Crystal record: UNiSn2 (P4/nmm)

This crystal was built from UNiSb2 (P4/nmm) by replacing Sb by Sn.

Structure relaxed by PBEsol in our DFT code. Also run on that structure: the hybrid HSE06 (our DFT code).

Computing times, on virtual CPUs of a shared AMD EPYC server
Method | k-points | One run
PBEsol (our DFT code) | 9×9×4 | 1.9 min on 2 CPUs
r2SCAN+SOC (VASP) | 9×9×4 | not given
r2SCAN (VASP) | 9×9×4 | not given
HSE06 (our DFT code) | 7×7×3 | 2.2 min on 12 CPUs
One run is the wall time to compute the 8-atom cell from scratch, at fixed geometry with those k-points, plus any analysis of its bands, orbitals and charges, which differs between methods.

In compounds of U, Np and Pu the orbital moment opposes the spin and is usually the larger, so a spin moment doesn't compare with a measured moment. Several 5f metals to which DFT gives moments, such as δ-Pu and UAl2, really have no magnetic order. Spin-orbit coupling is strong in a 5f shell, and a method leaves it out unless its name or settings say otherwise. PBEsol: Without a Hubbard U, the 5f levels lie too near the Fermi level, and PBEsol's volumes for magnetic 5f compounds are typically 4 to 5% below the measured ones. HSE06: A partly filled 5f shell can settle in one of several states, which need not be the lowest, nor the same in every cell. HSE06 tends to make a metal's bands too wide and its moments too large, so a GGA is often nearer to measurement. Bulk UNiSn2 was computed with parallel spins. At its relaxed geometry under PBEsol, the lower of two antiparallel starts ends about 60 meV per magnetic atom lower, so the moment, gap and stability given are not the ground state's.

Formation energy (eV/atom): PBEsol gives −0.130
Spin moment per atom (μB): PBEsol gives 0.40, HSE06 gives 0.54
Volume per atom (Å³): PBEsol gives 20.47
Bulk modulus (GPa): PBEsol gives 93

It has no band gap in PBEsol, and the states at the Fermi level are mainly U f. It has none in HSE06 either. The hybrid HSE06 in the program VASP has no result, as it failed a test of convergence.

At 0 K, PBEsol finds no imaginary vibration at the zone centre.

The crystal is tetragonal (P4/nmm). Its primitive cell in POSCAR format:
UNiSn2
1.0
4.3646 0 0
0 4.3646 0
0 0 8.5972
Ni Sn U
2 4 2
Direct
0 0 0
0.5 0.5 0
0 0 0.5
0.5 0.5 0.5
0.5 0 0.8212
0 0.5 0.1788
0.5 0 0.2087
0 0.5 0.7913